Relaxed structures: Lu2CdS4

In Lu2CdS4, every Lu atom was replaced by Sc or In. Each began in the structure of Lu2CdS4, and the atoms and the lattice relaxed within its symmetry.

Sc2CdS4 (Fd-3m), relaxed in LDA (VASP):
{"group": "Fd-3m", "origin": 2, "cell": {"a": 10.581}, "sites": [["Cd", "8b", 0.125, 0.125, 0.625], ["S", "32e", 0.01, 0.01, 0.24], ["Sc", "16c", 0, 0, 0]]}

In2CdS4 (Fd-3m), relaxed in LDA (VASP):
{"group": "Fd-3m", "origin": 2, "cell": {"a": 10.764}, "sites": [["Cd", "8b", 0.125, 0.125, 0.625], ["In", "16c", 0, 0, 0], ["S", "32e", 0.0091, 0.0091, 0.2409]]}

Sc2CdS4 (Fd-3m), held on the lattice of Lu2CdS4, relaxed in LDA (VASP):
{"group": "Fd-3m", "origin": 2, "cell": {"a": 10.865}, "sites": [["Cd", "8b", 0.125, 0.125, 0.625], ["S", "32e", 0.0111, 0.0111, 0.2389], ["Sc", "16c", 0, 0, 0]]}
